Relaxed structures: SmTeF

In SmTeF, every Sm atom was replaced by Y, La or Nd. Each began in the structure of SmTeF, and the atoms and the lattice relaxed within its symmetry.

YTeF (P4/nmm), relaxed in PBEsol (VASP):
{"group": "P4/nmm", "origin": 2, "cell": {"a": 4.008, "c": 7.423}, "sites": [["F", "2a", 0.25, 0.75, 0], ["Te", "2c", 0.25, 0.25, 0.3603], ["Y", "2c", 0.25, 0.25, 0.804]]}

LaTeF (P4/nmm), held on the lattice of SmTeF, relaxed in PBEsol (VASP):
{"group": "P4/nmm", "origin": 2, "cell": {"a": 4.097, "c": 7.606}, "sites": [["F", "2a", 0.25, 0.75, 0], ["La", "2c", 0.25, 0.25, 0.8019], ["Te", "2c", 0.25, 0.25, 0.3644]]}
